Relaxed structures: Co7Al9

In Co7Al9, one Al atom in 18 (next to 7 Al and 7 Co) was replaced by Zn or In. All runs used one cell of 32 atoms, in which the atoms and the lattice relaxed.

Co7Al9 (Pm-3m), spin-polarized, relaxed in PBEsol (VASP):
{"group": "Pm-3m", "cell": {"a": 5.727}, "sites": [["Al", "1a", 0, 0, 0], ["Al", "8g", 0.2582, 0.2582, 0.2582], ["Co", "1b", 0.5, 0.5, 0.5], ["Co", "3c", 0, 0.5, 0.5], ["Co", "3d", 0, 0, 0.5]]}

Zn substituting for Al (next to 7 Al and 7 Co) in Co7Al9 (Pm-3m), 1 in 18, spin-polarized, relaxed in PBEsol (VASP):
{"group": "R3m", "cell": {"a": 8.102, "c": 19.799}, "sites": [["Al", "3a", 0, 0, 0.0001], ["Al", "3a", 0, 0, 0.1291], ["Al", "3a", 0, 0, 0.3722], ["Al", "3a", 0, 0, 0.5034], ["Al", "3a", 0, 0, 0.8708], ["Al", "9b", 0.0124, 0.5062, 0.8765], ["Al", "9b", 0.013, 0.5065, 0.3755], ["Al", "9b", 0.1715, 0.343, 0.4569], ["Al", "9b", 0.172, 0.3441, 0.957], ["Co", "3a", 0, 0, 0.2503], ["Co", "3a", 0, 0, 0.7507], ["Co", "9b", 0.0015, 0.5008, 0.7499], ["Co", "9b", 0.0029, 0.5015, 0.0004], ["Co", "9b", 0.1668, 0.3336, 0.833], ["Co", "9b", 0.1679, 0.3359, 0.5826], ["Zn", "3a", 0, 0, 0.6282]]}

In substituting for Al (next to 7 Al and 7 Co) in Co7Al9 (Pm-3m), 1 in 18, spin-polarized, relaxed in PBEsol (VASP):
{"group": "R3m", "cell": {"a": 8.153, "c": 19.975}, "sites": [["Al", "3a", 0, 0, 0.1274], ["Al", "3a", 0, 0, 0.3678], ["Al", "3a", 0, 0, 0.4925], ["Al", "3a", 0, 0, 0.869], ["Al", "3a", 0, 0, 0.9962], ["Al", "9b", 0.0064, 0.5032, 0.378], ["Al", "9b", 0.0118, 0.5059, 0.8762], ["Al", "9b", 0.1735, 0.3469, 0.9575], ["Al", "9b", 0.1739, 0.3478, 0.4579], ["Co", "3a", 0, 0, 0.2484], ["Co", "3a", 0, 0, 0.751], ["Co", "9b", 0.0063, 0.5031, 0.0017], ["Co", "9b", 0.1674, 0.3348, 0.8337], ["Co", "9b", 0.1697, 0.3395, 0.0853], ["Co", "9b", 0.1746, 0.3492, 0.5843], ["In", "3a", 0, 0, 0.6245]]}
